Relaxed structures: SbGa2P2As

Films of SbGa2P2As with (100) faces were cut to different thicknesses. Each has the bulk's composition, and bare surfaces. Indices refer to the conventional cell of the ordered crystal (Imm2). The in-plane lattice was held at the bulk's, and all atoms relaxed.

The (100) surface of SbGa2P2As (Imm2), 3.9 Å film, relaxed in PBE (VASP):
12
Lattice="5.1686 0 0 0 14.1089 0 0 0 14.9595" pbc="T T F"
P 1.662 2.718 6.204
P 1.662 11.391 6.204
Sb 2.123 0 6.395
As 1.65 7.054 7.135
Ga 4.85 2.509 7.373
Ga 4.85 11.6 7.373
Ga 2.266 4.545 7.586
Ga 2.266 9.564 7.586
As 4.234 0 7.824
Sb 4.708 7.054 8.565
P 4.247 4.337 8.755
P 4.247 9.772 8.755

The (100) surface of SbGa2P2As (Imm2), 5.9 Å film, relaxed in PBE (VASP):
18
Lattice="5.1686 0 0 0 14.1089 0 0 0 16.919" pbc="T T F"
Sb 2.735 0 6.182
P 1.217 2.326 6.31
As 1.37 7.054 6.277
P 1.217 11.783 6.31
Ga 2.307 4.519 6.871
Ga 2.307 9.59 6.871
As 4.108 0 8.459
Ga 0.225 2.236 8.459
P 4.132 4.356 8.459
Sb 4.932 7.054 8.459
P 4.132 9.752 8.459
Ga 0.225 11.873 8.459
Ga 2.307 4.519 10.048
Ga 2.307 9.59 10.048
P 1.217 2.326 10.609
As 1.37 7.054 10.642
P 1.217 11.783 10.609
Sb 2.735 0 10.737

The (100) surface of SbGa2P2As (Imm2), 7.8 Å film, relaxed in PBE (VASP):
24
Lattice="5.1686 0 0 0 14.1089 0 0 0 18.8784" pbc="T T F"
As 1.59 7.054 6.237
Sb 2.794 0 6.331
P 1.18 2.197 6.396
P 1.18 11.912 6.396
Ga 2.202 4.387 6.974
Ga 2.202 9.722 6.974
Sb 4.798 7.054 8.034
P 4.102 4.384 8.395
P 4.102 9.725 8.395
Ga 0.144 2.256 8.525
Ga 0.144 11.853 8.525
As 3.99 0 8.728
As 1.406 7.054 10.151
Ga 2.728 4.798 10.354
Ga 2.728 9.31 10.354
P 1.518 2.671 10.483
P 1.518 11.438 10.483
Sb 2.214 0 10.844
Ga 4.786 2.668 11.904
Ga 4.786 11.441 11.904
P 3.764 4.857 12.482
Sb 0.209 7.054 12.547
P 3.764 9.251 12.482
As 4.174 0 12.642
